Relaxed structures: SiO2

The crystal structure of SiO2 was changed from C2221 to P3221 or I-42d. The composition was held, and the atoms and the lattice relaxed within each structure's symmetry.

SiO2 (C2221), relaxed in r2SCAN (our DFT code):
{"group": "C222_1", "cell": {"a": 4.933, "b": 8.82, "c": 8.209}, "sites": [["O", "4a", 0.191, 0, 0.5], ["O", "4b", 0, 0.1543, 0.75], ["O", "8c", 0.161, 0.2182, 0.0485], ["Si", "8c", 0.0905, 0.1639, 0.5628]]}

SiO2 (P3221), relaxed in SCAN+rVV10 (VASP):
{"group": "P3_221", "cell": {"a": 4.874, "c": 5.384}, "sites": [["O", "6c", 0.1361, 0.7244, 0.5537], ["Si", "3a", 0, 0.465, "1/3"]]}
